Relaxed structures: Mo2S3Te

In Mo2S3Te, every Mo atom was replaced by Hf, W or Re. Each began in the structure of Mo2S3Te, and the atoms and the lattice relaxed within its symmetry.

W2S3Te (P3m1), relaxed in rVV10:
{"group": "P3m1", "cell": {"a": 3.302, "c": 12.925}, "sites": [["S", "1a", 0, 0, 0.3874], ["S", "1c", "2/3", "1/3", 0.6219], ["S", "1c", "2/3", "1/3", 0.8627], ["Te", "1a", 0, 0, 0.1165], ["W", "1a", 0, 0, 0.7424], ["W", "1c", "2/3", "1/3", 0.2692]]}

Hf2S3Te (P3m1), held on the lattice of Mo2S3Te, relaxed in rVV10:
{"group": "P3m1", "cell": {"a": 3.307, "c": 12.859}, "sites": [["Hf", "1a", 0, 0, 0.7391], ["Hf", "1c", "2/3", "1/3", 0.2787], ["S", "1a", 0, 0, 0.4008], ["S", "1c", "2/3", "1/3", 0.613], ["S", "1c", "2/3", "1/3", 0.8676], ["Te", "1a", 0, 0, 0.1008]]}
